Relaxed structures: IrSi

Films of IrSi with (100) faces were cut to different thicknesses. Each has the bulk's composition, and bare surfaces. The in-plane lattice was held at the bulk's, and all atoms relaxed.

IrSi (P21/c), relaxed in optPBE-vdW (VASP):
{"group": "P2_1/c", "cell": {"a": 4.707, "b": 4.57, "c": 5.833, "beta": 113.85}, "sites": [["Ir", "4e", 0.2062, 0.635, 0.8633], ["Si", "4e", 0.2828, 0.1409, 0.0401]]}

The (100) surface of IrSi (P21/c), 4.2 Å film, relaxed in r2SCAN (our DFT code):
8
Lattice="5.7639 0 0 0 4.5372 0 0 0 15.3714" pbc="T T F"
Si 4.447 2.822 6.541
Si 1.565 3.983 6.541
Ir 3.699 0.498 6.863
Ir 0.817 1.77 6.863
Ir 2.966 2.767 8.509
Ir 0.084 4.039 8.509
Si 2.217 0.554 8.83
Si 5.099 1.715 8.83

The (100) surface of IrSi (P21/c), 4.2 Å film, relaxed in PBEsol (our DFT code):
8
Lattice="5.6989 0 0 0 4.5529 0 0 0 15.3714" pbc="T T F"
Si 4.396 2.852 6.531
Si 1.547 3.977 6.531
Ir 3.668 0.527 6.866
Ir 0.818 1.749 6.866
Ir 2.922 2.804 8.505
Ir 0.072 4.026 8.505
Si 2.194 0.576 8.841
Si 5.043 1.701 8.841

The (100) surface of IrSi (P21/c), 4.2 Å film, relaxed in optPBE-vdW (VASP):
8
Lattice="5.834 0 0 0 4.5698 0 0 0 15.3714" pbc="T T F"
Si 4.459 2.799 6.491
Si 1.542 4.056 6.491
Ir 3.717 0.462 6.836
Ir 0.8 1.823 6.836
Ir 3.029 2.747 8.535
Ir 0.112 4.108 8.535
Si 2.287 0.514 8.88
Si 5.204 1.771 8.88

The (100) surface of IrSi (P21/c), 8.4 Å film, relaxed in r2SCAN (our DFT code):
16
Lattice="5.7639 0 0 0 4.5372 0 0 0 19.5663" pbc="T T F"
Si 4.526 2.855 6.512
Si 1.644 3.95 6.512
Ir 3.749 0.559 6.881
Ir 0.867 1.71 6.881
Ir 3.066 2.913 8.563
Ir 0.184 3.893 8.563
Si 2.199 0.662 8.817
Si 5.081 1.607 8.817
Si 0.593 2.931 10.749
Si 3.475 3.875 10.749
Ir 5.49 0.644 11.003
Ir 2.608 1.624 11.003
Ir 4.807 2.827 12.685
Ir 1.925 3.979 12.685
Si 4.03 0.587 13.054
Si 1.148 1.682 13.054

The (100) surface of IrSi (P21/c), 8.4 Å film, relaxed in PBEsol (our DFT code):
16
Lattice="5.6989 0 0 0 4.5529 0 0 0 19.5663" pbc="T T F"
Si 4.443 2.883 6.509
Si 1.593 3.947 6.509
Ir 3.686 0.582 6.897
Ir 0.837 1.695 6.897
Ir 2.987 2.941 8.567
Ir 0.137 3.888 8.567
Si 2.135 0.675 8.832
Si 4.984 1.602 8.832
Si 0.626 2.951 10.734
Si 3.475 3.878 10.734
Ir 5.473 0.664 10.999
Ir 2.623 1.612 10.999
Ir 4.773 2.858 12.669
Ir 1.924 3.971 12.669
Si 4.017 0.606 13.057
Si 1.167 1.67 13.057

The (100) surface of IrSi (P21/c), 8.4 Å film, relaxed in optPBE-vdW (VASP):
16
Lattice="5.834 0 0 0 4.5698 0 0 0 19.5663" pbc="T T F"
Si 4.537 2.853 6.417
Si 1.62 4.001 6.417
Ir 3.762 0.539 6.816
Ir 0.845 1.746 6.816
Ir 3.108 2.921 8.543
Ir 0.191 3.933 8.543
Si 2.224 0.664 8.808
Si 5.141 1.621 8.808
Si 0.602 2.949 10.758
Si 3.519 3.905 10.758
Ir 5.552 0.636 11.023
Ir 2.635 1.648 11.023
Ir 4.898 2.824 12.75
Ir 1.981 4.031 12.75
Si 4.123 0.568 13.149
Si 1.206 1.716 13.149

The (100) surface of IrSi (P21/c), 12.6 Å film, relaxed in r2SCAN (our DFT code):
24
Lattice="5.7639 0 0 0 4.5372 0 0 0 23.7611" pbc="T T F"
Si 4.551 2.844 6.498
Si 1.669 3.962 6.498
Ir 3.774 0.543 6.87
Ir 0.892 1.726 6.87
Ir 3.098 2.889 8.558
Ir 0.217 3.917 8.558
Si 2.244 0.647 8.816
Si 5.126 1.622 8.816
Si 0.644 2.926 10.711
Si 3.526 3.88 10.711
Ir 5.526 0.649 11.024
Ir 2.644 1.62 11.024
Ir 4.922 2.917 12.737
Ir 2.04 3.888 12.737
Si 4.039 0.657 13.05
Si 1.157 1.611 13.05
Si 2.44 2.916 14.945
Si 5.322 3.89 14.945
Ir 1.585 0.621 15.203
Ir 4.467 1.648 15.203
Ir 0.909 2.811 16.891
Ir 3.791 3.995 16.891
Si 0.132 0.575 17.264
Si 3.014 1.693 17.264

The (100) surface of IrSi (P21/c), 12.6 Å film, relaxed in PBEsol (our DFT code):
24
Lattice="5.6989 0 0 0 4.5529 0 0 0 23.7611" pbc="T T F"
Si 4.44 2.87 6.506
Si 1.591 3.959 6.506
Ir 3.684 0.565 6.899
Ir 0.834 1.711 6.899
Ir 2.99 2.916 8.575
Ir 0.14 3.913 8.575
Si 2.151 0.66 8.841
Si 5.001 1.616 8.841
Si 0.653 2.948 10.704
Si 3.502 3.881 10.704
Ir 5.481 0.669 11.034
Ir 2.632 1.608 11.034
Ir 4.848 2.945 12.727
Ir 1.999 3.884 12.727
Si 3.978 0.672 13.057
Si 1.128 1.605 13.057
Si 2.479 2.937 14.92
Si 5.329 3.892 14.92
Ir 1.641 0.64 15.186
Ir 4.49 1.637 15.186
Ir 0.947 2.842 16.862
Ir 3.796 3.988 16.862
Si 0.191 0.593 17.255
Si 3.04 1.683 17.255

The (100) surface of IrSi (P21/c), 12.6 Å film, relaxed in optPBE-vdW (VASP):
24
Lattice="5.834 0 0 0 4.5698 0 0 0 23.7611" pbc="T T F"
Si 4.54 2.835 6.357
Si 1.623 4.02 6.357
Ir 3.767 0.517 6.764
Ir 0.85 1.768 6.764
Ir 3.128 2.891 8.499
Ir 0.211 3.963 8.499
Si 2.259 0.643 8.766
Si 5.176 1.642 8.766
Si 0.64 2.953 10.678
Si 3.557 3.902 10.678
Ir 5.572 0.65 11.004
Ir 2.655 1.635 11.004
Ir 5.002 2.935 12.757
Ir 2.085 3.92 12.757
Si 4.101 0.668 13.083
Si 1.184 1.617 13.083
Si 2.481 2.928 14.995
Si 5.398 3.927 14.995
Ir 1.613 0.606 15.263
Ir 4.53 1.679 15.263
Ir 0.973 2.802 16.997
Ir 3.89 4.052 16.997
Si 0.2 0.55 17.404
Si 3.117 1.735 17.404

The (100) surface of IrSi (P21/c), 16.8 Å film, relaxed in r2SCAN (our DFT code):
32
Lattice="5.7639 0 0 0 4.5372 0 0 0 27.9559" pbc="T T F"
Si 4.582 2.844 6.484
Si 1.7 3.962 6.484
Ir 3.804 0.542 6.858
Ir 0.922 1.727 6.858
Ir 3.13 2.889 8.548
Ir 0.248 3.917 8.548
Si 2.274 0.649 8.803
Si 5.156 1.62 8.803
Si 0.674 2.921 10.697
Si 3.556 3.885 10.697
Ir 5.557 0.643 11.017
Ir 2.675 1.625 11.017
Ir 4.958 2.899 12.735
Ir 2.076 3.907 12.735
Si 4.086 0.645 13.047
Si 1.204 1.624 13.047
Si 2.489 2.913 14.909
Si 5.371 3.892 14.909
Ir 1.617 0.63 15.221
Ir 4.499 1.638 15.221
Ir 1.017 2.912 16.939
Ir 3.899 3.894 16.939
Si 0.137 0.652 17.259
Si 3.019 1.616 17.259
Si 4.3 2.917 19.153
Si 1.418 3.889 19.153
Ir 3.445 0.621 19.407
Ir 0.563 1.648 19.407
Ir 2.771 2.811 21.098
Ir 5.652 3.995 21.098
Si 1.993 0.575 21.472
Si 4.875 1.694 21.472

The (100) surface of IrSi (P21/c), 16.8 Å film, relaxed in PBEsol (our DFT code):
32
Lattice="5.6989 0 0 0 4.5529 0 0 0 27.9559" pbc="T T F"
Si 4.441 2.871 6.506
Si 1.591 3.959 6.506
Ir 3.684 0.566 6.9
Ir 0.835 1.711 6.9
Ir 2.99 2.916 8.578
Ir 0.14 3.913 8.578
Si 2.151 0.662 8.842
Si 5.001 1.614 8.842
Si 0.655 2.943 10.703
Si 3.504 3.886 10.703
Ir 5.486 0.663 11.04
Ir 2.636 1.613 11.04
Ir 4.852 2.926 12.737
Ir 2.003 3.904 12.737
Si 3.995 0.659 13.065
Si 1.145 1.617 13.065
Si 2.506 2.936 14.891
Si 5.355 3.893 14.891
Ir 1.649 0.649 15.219
Ir 4.498 1.627 15.219
Ir 1.015 2.94 16.916
Ir 3.864 3.89 16.916
Si 0.147 0.666 17.253
Si 2.996 1.61 17.253
Si 4.349 2.938 19.114
Si 1.5 3.891 19.114
Ir 3.511 0.64 19.378
Ir 0.662 1.636 19.378
Ir 2.816 2.842 21.056
Ir 5.666 3.987 21.056
Si 2.06 0.594 21.45
Si 4.909 1.682 21.45

The (100) surface of IrSi (P21/c), 16.8 Å film, relaxed in optPBE-vdW (VASP):
32
Lattice="5.834 0 0 0 4.5698 0 0 0 27.9559" pbc="T T F"
Si 4.552 2.835 6.301
Si 1.635 4.019 6.301
Ir 3.779 0.517 6.708
Ir 0.862 1.768 6.708
Ir 3.14 2.892 8.445
Ir 0.223 3.963 8.445
Si 2.27 0.645 8.71
Si 5.187 1.64 8.71
Si 0.647 2.944 10.62
Si 3.564 3.911 10.62
Ir 5.585 0.641 10.955
Ir 2.668 1.644 10.955
Ir 5.025 2.911 12.716
Ir 2.108 3.943 12.716
Si 4.137 0.65 13.04
Si 1.22 1.635 13.04
Si 2.518 2.935 14.916
Si 5.435 3.92 14.916
Ir 1.63 0.626 15.24
Ir 4.547 1.658 15.24
Ir 1.07 2.925 17.001
Ir 3.987 3.929 17.001
Si 0.173 0.659 17.336
Si 3.09 1.626 17.336
Si 4.384 2.93 19.246
Si 1.467 3.924 19.246
Ir 3.515 0.607 19.511
Ir 0.598 1.678 19.511
Ir 2.876 2.802 21.247
Ir 5.793 4.053 21.247
Si 2.103 0.55 21.655
Si 5.02 1.735 21.655
